Relaxed structures: AsTe2

In AsTe2, every As atom was replaced by Sb or Bi. Each began in the structure of AsTe2, and the atoms and the lattice relaxed within its symmetry.

AsTe2 (C2/m), relaxed in BEEF-vdW (VASP):
{"group": "C2/m", "cell": {"a": 15.247, "b": 4.068, "c": 6.341, "beta": 109.95}, "sites": [["As", "4i", 0.1408, 0, 0.293], ["Te", "4i", 0.0007, 0.5, 0.2544], ["Te", "4i", 0.2138, 0, 0.7367]]}

AsTe2 (C2/m), relaxed in HSE06 (our DFT code):
{"group": "C2/m", "cell": {"a": 14.943, "b": 3.979, "c": 6.2, "beta": 110.3}, "sites": [["As", "4i", 0.1402, 0, 0.2888], ["Te", "4i", 0.0003, 0.5, 0.2541], ["Te", "4i", 0.2141, 0, 0.7353]]}

AsTe2 (C2/m), relaxed in HSE12s (our DFT code):
{"group": "C2/m", "cell": {"a": 14.953, "b": 3.977, "c": 6.197, "beta": 110.27}, "sites": [["As", "4i", 0.1402, 0, 0.2896], ["Te", "4i", 0.0009, 0.5, 0.2548], ["Te", "4i", 0.2142, 0, 0.7347]]}

AsTe2 (C2/m), relaxed in LDA (CP2K):
{"group": "C2/m", "cell": {"a": 14.573, "b": 3.967, "c": 6.146, "beta": 110.7}, "sites": [["As", "4i", 0.1396, 0, 0.2835], ["Te", "4i", 0.0054, 0.5, 0.7512], ["Te", "4i", 0.2138, 0, 0.7403]]}

SbTe2 (C2/m), relaxed in BEEF-vdW (VASP):
{"group": "C2/m", "cell": {"a": 15.659, "b": 4.307, "c": 6.394, "beta": 106.77}, "sites": [["Sb", "4i", 0.144, 0, 0.273], ["Te", "4i", 0.0005, 0.5, 0.2586], ["Te", "4i", 0.208, 0, 0.7383]]}

SbTe2 (C2/m), relaxed in HSE06 (our DFT code):
{"group": "C2/m", "cell": {"a": 15.416, "b": 4.222, "c": 6.252, "beta": 107.81}, "sites": [["Sb", "4i", 0.1433, 0, 0.267], ["Te", "4i", 0.0008, 0.5, 0.2605], ["Te", "4i", 0.2093, 0, 0.7371]]}

SbTe2 (C2/m), relaxed in HSE12s (our DFT code):
{"group": "C2/m", "cell": {"a": 15.42, "b": 4.227, "c": 6.249, "beta": 107.74}, "sites": [["Sb", "4i", 0.1435, 0, 0.2676], ["Te", "4i", 0.0016, 0.5, 0.2619], ["Te", "4i", 0.2096, 0, 0.7365]]}

SbTe2 (C2/m), relaxed in LDA (CP2K):
{"group": "C2/m", "cell": {"a": 14.975, "b": 4.198, "c": 6.198, "beta": 107.48}, "sites": [["Sb", "4i", 0.1419, 0, 0.2641], ["Te", "4i", 0.0059, 0.5, 0.7467], ["Te", "4i", 0.2066, 0, 0.7424]]}

BiTe2 (C2/m), relaxed in BEEF-vdW (VASP):
{"group": "C2/m", "cell": {"a": 16.299, "b": 4.568, "c": 6.342, "beta": 100.43}, "sites": [["Bi", "4i", 0.1556, 0, 0.2776], ["Te", "4i", 0.0161, 0.5, 0.2875], ["Te", "4i", 0.2071, 0, 0.7469]]}

BiTe2 (C2/m), relaxed in HSE06 (our DFT code):
{"group": "C2/m", "cell": {"a": 16.146, "b": 4.483, "c": 6.23, "beta": 105.82}, "sites": [["Bi", "4i", 0.1497, 0, 0.2671], ["Te", "4i", 0.0124, 0.5, 0.2886], ["Te", "4i", 0.2149, 0, 0.7449]]}

BiTe2 (C2/m), relaxed in HSE12s (our DFT code):
{"group": "C2/m", "cell": {"a": 16.127, "b": 4.48, "c": 6.228, "beta": 105.86}, "sites": [["Bi", "4i", 0.1496, 0, 0.267], ["Te", "4i", 0.0124, 0.5, 0.2893], ["Te", "4i", 0.2149, 0, 0.7442]]}

BiTe2 (C2/m), relaxed in LDA (CP2K):
{"group": "C2/m", "cell": {"a": 15.053, "b": 4.311, "c": 6.23, "beta": 105.88}, "sites": [["Bi", "4i", 0.1425, 0, 0.2581], ["Te", "4i", 0.007, 0.5, 0.7457], ["Te", "4i", 0.2047, 0, 0.745]]}

SbTe2 (C2/m), held on the lattice of AsTe2, relaxed in BEEF-vdW (VASP):
{"group": "C2/m", "cell": {"a": 15.171, "b": 4.009, "c": 6.468, "beta": 110.94}, "sites": [["Sb", "4i", 0.1358, 0, 0.2605], ["Te", "4i", 0.015, 0.5, 0.7454], ["Te", "4i", 0.2092, 0, 0.7365]]}

SbTe2 (C2/m), held on the lattice of AsTe2, relaxed in HSE06 (our DFT code):
{"group": "C2/m", "cell": {"a": 14.793, "b": 3.921, "c": 6.312, "beta": 110.93}, "sites": [["Sb", "4i", 0.1355, 0, 0.2553], ["Te", "4i", 0.0158, 0.5, 0.7455], ["Te", "4i", 0.208, 0, 0.7352]]}

SbTe2 (C2/m), held on the lattice of AsTe2, relaxed in HSE12s (our DFT code):
{"group": "C2/m", "cell": {"a": 14.817, "b": 3.919, "c": 6.315, "beta": 110.99}, "sites": [["Sb", "4i", 0.1355, 0, 0.2564], ["Te", "4i", 0.0151, 0.5, 0.7443], ["Te", "4i", 0.2085, 0, 0.7348]]}

SbTe2 (C2/m), held on the lattice of AsTe2, relaxed in LDA (CP2K):
{"group": "C2/m", "cell": {"a": 14.403, "b": 3.93, "c": 6.239, "beta": 111.16}, "sites": [["Sb", "4i", 0.1332, 0, 0.251], ["Te", "4i", 0.0225, 0.5, 0.7527], ["Te", "4i", 0.2075, 0, 0.7403]]}
